Relaxed structures: MgLa2Zn3Al4

In MgLa2Zn3Al4, one Al atom in 12 (site 1 of 3) was replaced by Ga, Sn or Hg. All runs used one cell of 30 atoms, in which the atoms and the lattice relaxed.

MgLa2Zn3Al4 (C222), relaxed in r2SCAN:
{"group": "C222", "cell": {"a": 6.13, "b": 6.136, "c": 11.057}, "sites": [["Al", "2c", 0, 0.5, 0.5], ["Al", "2d", 0, 0, 0.5], ["Al", "4k", 0.25, 0.25, 0.1442], ["La", "4k", 0.25, 0.25, 0.742], ["Mg", "2a", 0, 0, 0], ["Zn", "2b", 0, 0.5, 0], ["Zn", "4k", 0.25, 0.25, 0.37]]}

MgLa2Zn3Al4 (C222), relaxed in PBEsol:
{"group": "C222", "cell": {"a": 6.073, "b": 6.077, "c": 10.987}, "sites": [["Al", "2c", 0, 0.5, 0.5], ["Al", "2d", 0, 0, 0.5], ["Al", "4k", 0.25, 0.25, 0.1453], ["La", "4k", 0.25, 0.25, 0.7413], ["Mg", "2a", 0, 0, 0], ["Zn", "2b", 0, 0.5, 0], ["Zn", "4k", 0.25, 0.25, 0.3699]]}

MgLa2Zn3Al4 (C222), relaxed in HSE06:
{"group": "C222", "cell": {"a": 6.137, "b": 6.143, "c": 11.154}, "sites": [["Al", "2c", 0, 0.5, 0.5], ["Al", "2d", 0, 0, 0.5], ["Al", "4k", 0.25, 0.25, 0.1443], ["La", "4k", 0.25, 0.25, 0.742], ["Mg", "2a", 0, 0, 0], ["Zn", "2b", 0, 0.5, 0], ["Zn", "4k", 0.25, 0.25, 0.3687]]}

Ga substituting for Al (site 1 of 3) in MgLa2Zn3Al4 (C222), 1 in 12, relaxed in r2SCAN:
{"group": "C222", "cell": {"a": 6.13, "b": 18.421, "c": 11.036}, "sites": [["Al", "2d", 0, 0, 0.5], ["Al", "4h", 0, 0.1675, 0.5], ["Al", "4h", 0, 0.3315, 0.5], ["Al", "4k", 0.25, 0.25, 0.857], ["Al", "8l", 0.2495, 0.0831, 0.145], ["Ga", "2c", 0, 0.5, 0.5], ["La", "4k", 0.25, 0.25, 0.2572], ["La", "8l", 0.2495, 0.417, 0.7404], ["Mg", "2a", 0, 0, 0], ["Mg", "4g", 0, 0.3342, 0], ["Zn", "2b", 0, 0.5, 0], ["Zn", "4g", 0, 0.1663, 0], ["Zn", "4k", 0.25, 0.25, 0.6314], ["Zn", "8l", 0.249, 0.4164, 0.3714]]}

Ga substituting for Al (site 1 of 3) in MgLa2Zn3Al4 (C222), 1 in 12, relaxed in PBEsol:
{"group": "C222", "cell": {"a": 6.078, "b": 18.255, "c": 10.953}, "sites": [["Al", "2d", 0, 0, 0.5], ["Al", "4h", 0, 0.1672, 0.5], ["Al", "4h", 0, 0.3319, 0.5], ["Al", "4k", 0.25, 0.25, 0.8557], ["Al", "8l", 0.2495, 0.0832, 0.1459], ["Ga", "2c", 0, 0.5, 0.5], ["La", "4k", 0.25, 0.25, 0.2584], ["La", "8l", 0.2495, 0.417, 0.7398], ["Mg", "2a", 0, 0, 0], ["Mg", "4g", 0, 0.334, 0], ["Zn", "2b", 0, 0.5, 0], ["Zn", "4g", 0, 0.1664, 0], ["Zn", "4k", 0.25, 0.25, 0.6308], ["Zn", "8l", 0.2488, 0.4166, 0.3713]]}

Ga substituting for Al (site 1 of 3) in MgLa2Zn3Al4 (C222), 1 in 12, relaxed in HSE06:
{"group": "C222", "cell": {"a": 6.141, "b": 18.45, "c": 11.128}, "sites": [["Al", "2d", 0, 0, 0.5], ["Al", "4h", 0, 0.1674, 0.5], ["Al", "4h", 0, 0.3317, 0.5], ["Al", "4k", 0.25, 0.25, 0.8567], ["Al", "8l", 0.2496, 0.0832, 0.145], ["Ga", "2c", 0, 0.5, 0.5], ["La", "4k", 0.25, 0.25, 0.2574], ["La", "8l", 0.2497, 0.4169, 0.7406], ["Mg", "2a", 0, 0, 0], ["Mg", "4g", 0, 0.334, 0], ["Zn", "2b", 0, 0.5, 0], ["Zn", "4g", 0, 0.1664, 0], ["Zn", "4k", 0.25, 0.25, 0.6324], ["Zn", "8l", 0.2492, 0.4164, 0.37]]}

Sn substituting for Al (site 1 of 3) in MgLa2Zn3Al4 (C222), 1 in 12, relaxed in r2SCAN:
{"group": "C222", "cell": {"a": 6.143, "b": 18.449, "c": 11.145}, "sites": [["Al", "2d", 0, 0, 0.5], ["Al", "4h", 0, 0.1688, 0.5], ["Al", "4h", 0, 0.3295, 0.5], ["Al", "4k", 0.25, 0.25, 0.8575], ["Al", "8l", 0.2499, 0.4168, 0.1423], ["La", "4k", 0.25, 0.25, 0.2553], ["La", "8l", 0.2498, 0.0833, 0.7445], ["Mg", "2a", 0, 0, 0], ["Mg", "4g", 0, 0.3332, 0], ["Sn", "2c", 0, 0.5, 0.5], ["Zn", "2b", 0, 0.5, 0], ["Zn", "4g", 0, 0.1665, 0], ["Zn", "4k", 0.25, 0.25, 0.6338], ["Zn", "8l", 0.2402, 0.0877, 0.3656]]}

Sn substituting for Al (site 1 of 3) in MgLa2Zn3Al4 (C222), 1 in 12, relaxed in PBEsol:
{"group": "C222", "cell": {"a": 6.083, "b": 18.264, "c": 11.076}, "sites": [["Al", "2d", 0, 0, 0.5], ["Al", "4h", 0, 0.1687, 0.5], ["Al", "4h", 0, 0.3299, 0.5], ["Al", "4k", 0.25, 0.25, 0.8563], ["Al", "8l", 0.2497, 0.4168, 0.1432], ["La", "4k", 0.25, 0.25, 0.2562], ["La", "8l", 0.2499, 0.4168, 0.7436], ["Mg", "2a", 0, 0, 0], ["Mg", "4g", 0, 0.3332, 0], ["Sn", "2c", 0, 0.5, 0.5], ["Zn", "2b", 0, 0.5, 0], ["Zn", "4g", 0, 0.1665, 0], ["Zn", "4k", 0.25, 0.25, 0.6338], ["Zn", "8l", 0.2402, 0.0877, 0.3654]]}

Sn substituting for Al (site 1 of 3) in MgLa2Zn3Al4 (C222), 1 in 12, relaxed in HSE06:
{"group": "C222", "cell": {"a": 6.133, "b": 18.419, "c": 11.297}, "sites": [["Al", "2d", 0, 0, 0.5], ["Al", "4h", 0, 0.1686, 0.5], ["Al", "4h", 0, 0.3295, 0.5], ["Al", "4k", 0.25, 0.25, 0.857], ["Al", "8l", 0.2499, 0.4169, 0.1429], ["La", "4k", 0.25, 0.25, 0.2558], ["La", "8l", 0.2498, 0.4169, 0.744], ["Mg", "2a", 0, 0, 0], ["Mg", "4g", 0, 0.3333, 0], ["Sn", "2c", 0, 0.5, 0.5], ["Zn", "2b", 0, 0.5, 0], ["Zn", "4g", 0, 0.1665, 0], ["Zn", "4k", 0.25, 0.25, 0.6358], ["Zn", "8l", 0.2405, 0.0875, 0.3639]]}

Hg substituting for Al (site 1 of 3) in MgLa2Zn3Al4 (C222), 1 in 12, relaxed in r2SCAN:
{"group": "C222", "cell": {"a": 6.154, "b": 18.485, "c": 11.083}, "sites": [["Al", "2d", 0, 0, 0.5], ["Al", "4h", 0, 0.1682, 0.5], ["Al", "4h", 0, 0.3316, 0.5], ["Al", "4k", 0.25, 0.25, 0.8567], ["Al", "8l", 0.2495, 0.4169, 0.1436], ["Hg", "2c", 0, 0.5, 0.5], ["La", "4k", 0.25, 0.25, 0.2565], ["La", "8l", 0.2498, 0.4165, 0.7431], ["Mg", "2a", 0, 0, 0], ["Mg", "4g", 0, 0.3334, 0], ["Zn", "2b", 0, 0.5, 0], ["Zn", "4g", 0, 0.1667, 0], ["Zn", "4k", 0.25, 0.25, 0.6314], ["Zn", "8l", 0.2424, 0.0861, 0.3679]]}

Hg substituting for Al (site 1 of 3) in MgLa2Zn3Al4 (C222), 1 in 12, relaxed in PBEsol:
{"group": "C222", "cell": {"a": 6.095, "b": 18.303, "c": 11.01}, "sites": [["Al", "2d", 0, 0, 0.5], ["Al", "4h", 0, 0.168, 0.5], ["Al", "4h", 0, 0.3323, 0.5], ["Al", "4k", 0.25, 0.25, 0.8553], ["Al", "8l", 0.2494, 0.4168, 0.1442], ["Hg", "2c", 0, 0.5, 0.5], ["La", "4k", 0.25, 0.25, 0.2576], ["La", "8l", 0.2497, 0.4165, 0.7426], ["Mg", "2a", 0, 0, 0], ["Mg", "4g", 0, 0.3331, 0], ["Zn", "2b", 0, 0.5, 0], ["Zn", "4g", 0, 0.1668, 0], ["Zn", "4k", 0.25, 0.25, 0.631], ["Zn", "8l", 0.2424, 0.0859, 0.3675]]}

Hg substituting for Al (site 1 of 3) in MgLa2Zn3Al4 (C222), 1 in 12, relaxed in HSE06:
{"group": "C222", "cell": {"a": 6.168, "b": 18.52, "c": 11.161}, "sites": [["Al", "2d", 0, 0, 0.5], ["Al", "4h", 0, 0.1679, 0.5], ["Al", "4h", 0, 0.332, 0.5], ["Al", "4k", 0.25, 0.25, 0.8565], ["Al", "8l", 0.2493, 0.4168, 0.1435], ["Hg", "2c", 0, 0.5, 0.5], ["La", "4k", 0.25, 0.25, 0.2569], ["La", "8l", 0.2499, 0.4164, 0.7433], ["Mg", "2a", 0, 0, 0], ["Mg", "4g", 0, 0.3332, 0], ["Zn", "2b", 0, 0.5, 0], ["Zn", "4g", 0, 0.1667, 0], ["Zn", "4k", 0.25, 0.25, 0.6321], ["Zn", "8l", 0.2432, 0.0856, 0.3669]]}
